Crystal record: Sc5MnCu4 (P4/mmm)

The starting structure is a calculated one from the Alexandria database (agm006115556).

We optimised the atoms and lattice with plane-wave PBEsol, keeping the symmetry. We then ran the hybrid HSE06 on the result. For comparison we relaxed it with the machine-learned potential MACE-MPA-0 and r2SCAN.

Computing times, on virtual CPUs of a shared AMD EPYC server
Method | k-points | One run
PBEsol | 10×10×2 | 63 s on 1 CPU
r2SCAN | 10×10×2 | 70 s on 1 CPU
HSE06 | 10×10×2 | 48 s on 12 CPUs
HISS | 10×10×2 | 41 s on 12 CPUs
MACE-MPA-0 | n/a | under 1 s on 1 CPU
One run is the wall time to compute the 10-atom cell from scratch, at fixed geometry with those k-points, plus any analysis of its bands, orbitals and charges, which differs between methods.

The formation energy's elemental references include antiferromagnetic fcc Mn. HSE06 tends to make a metal's bands too wide and its moments too large, so a GGA is often nearer to measurement. The density of states is a broadened average over interpolated bands, and can be 20% or more from the value at the Fermi level itself. The spins were started parallel, and another order may lie lower.

{"space_group": "P4/mmm (No. 123)", "abc_angstrom": [3.174, 3.174, 16.204], "angles": [90, 90, 90], "sites": [["Sc", "1a", 0, 0, 0], ["Sc", "2g", 0, 0, 0.2004], ["Sc", "2g", 0, 0, 0.4041], ["Mn", "1d", 0.5, 0.5, 0.5], ["Cu", "2h", 0.5, 0.5, 0.099], ["Cu", "2h", 0.5, 0.5, 0.3017]]}

At 0 K, PBEsol finds no imaginary vibration at the zone centre.

Property | PBEsol | HSE06 | MACE-MPA-0 | r2SCAN
Formation energy (eV/atom) | −0.189 | n/a | −0.212 | n/a
Spin moment per atom (μB) | 0.13 | 0.32 | n/a | 0.30
Volume per atom (Å³) | 16.32 | n/a | 17.38 | n/a
Bulk modulus (GPa) | 95 | n/a | 67 | n/a
Density of states at E_F (states/eV per atom) | 0.91 | 0.57 | n/a | 0.81
Shear modulus (GPa) | 41 | n/a | 40 | n/a

It has no band gap in PBEsol, and the states at the Fermi level are mainly Sc d and Mn d. It has none in HSE06 or HISS either.